Computed properties of Ta3Mo2 (Fmmm)

Ta3Mo2 was built from W3Mo2 (Fmmm; itself made from W by substitution) by replacing W by Ta.

The geometry is from PBEsol (VASP, 450 eV cutoff) under symmetry constraints. Values from the machine-learned potential SevenNet-l3i5 follow a separate relaxation.

Computing times, on virtual CPUs of a shared server
Method | k-points | Work | Runs | Total CPU time
PBEsol (VASP) | 14×14×14 | 4 cells of 5 atoms, relaxed | 21 | 1.9 h
TPSS (VASP) | 14×14×14 | 4 cells of 5 atoms, relaxed | 13 | 9.7 h
SevenNet-l3i5 | n/a | 4 cells of 5 atoms, relaxed, some with phonons and elastic constants | 72 | 1.3 min
This crystal was computed as one of a series. A total includes any relaxation, mostly from another method's geometry, and further runs for band edges, spin states, other properties or references, whose cells and meshes can differ.

The density of states is a broadened average over interpolated bands, and can be 20% or more from the value at the Fermi level itself.

The crystal is orthorhombic (Fmmm). Its primitive cell in POSCAR format:
Ta3Mo2
1.0
1.603 2.3034 0
-1.603 2.3034 0
1.603 0 11.2703
Mo Ta
2 3
Direct
0.203 0.797 0.594
0.797 0.203 0.406
0.6045 0.3955 0.7909
0 0 0
0.3955 0.6045 0.2091

Formation energy (eV/atom): PBEsol gives −0.057, SevenNet-l3i5 gives −0.064
Volume per atom (Å³): PBEsol gives 16.65, SevenNet-l3i5 gives 17.28
Bulk modulus (GPa): SevenNet-l3i5 gives 213
Density of states at E_F (states/eV per atom): PBEsol gives 0.79

It has no band gap in PBEsol, and the states at the Fermi level are mainly Ta d and Mo d.

At 0 K, SevenNet-l3i5 finds no imaginary vibration in a supercell of 80 atoms.